Relaxed structures: Ta2Si3C5

Biaxial strain was applied to Ta2Si3C5 in the (001) plane. Positive strain is tensile. Indices refer to the conventional cell of the ordered crystal (I-4m2). The atoms and the rest of the lattice relaxed, so that the only stress is the imposed one.

Ta2Si3C5 (I-4m2), -0.8% biaxial strain in the (001) plane, relaxed in PBEsol (VASP):
{"group": "I-4m2", "cell": {"a": 3.161, "c": 23.529}, "sites": [["C", "2a", 0, 0, 0], ["C", "4e", 0, 0, 0.2042], ["C", "4e", 0, 0, 0.409], ["Si", "2d", 0, 0.5, 0.75], ["Si", "4f", 0, 0.5, 0.5461], ["Ta", "4f", 0, 0.5, 0.1481]]}

Ta2Si3C5 (I-4m2), +0.8% biaxial strain in the (001) plane, relaxed in PBEsol (VASP):
{"group": "I-4m2", "cell": {"a": 3.212, "c": 23.176}, "sites": [["C", "2b", 0, 0, 0.5], ["C", "4e", 0, 0, 0.0911], ["C", "4e", 0, 0, 0.2961], ["Si", "2c", 0, 0.5, 0.25], ["Si", "4f", 0, 0.5, 0.0463], ["Ta", "4f", 0, 0.5, 0.648]]}

Ta2Si3C5 (I-4m2), +1.6% biaxial strain in the (001) plane, relaxed in PBEsol (VASP):
{"group": "I-4m2", "cell": {"a": 3.237, "c": 22.986}, "sites": [["C", "2a", 0, 0, 0], ["C", "4e", 0, 0, 0.2038], ["C", "4e", 0, 0, 0.4088], ["Si", "2d", 0, 0.5, 0.75], ["Si", "4f", 0, 0.5, 0.5464], ["Ta", "4f", 0, 0.5, 0.1479]]}

Ta2Si3C5 (I-4m2), +1.6% biaxial strain in the (001) plane, other dimensions held, relaxed in PBEsol (VASP):
{"group": "I-4m2", "cell": {"a": 3.237, "c": 23.357}, "sites": [["C", "2b", 0, 0, 0.5], ["C", "4e", 0, 0, 0.0915], ["C", "4e", 0, 0, 0.2964], ["Si", "2c", 0, 0.5, 0.25], ["Si", "4f", 0, 0.5, 0.0464], ["Ta", "4f", 0, 0.5, 0.648]]}
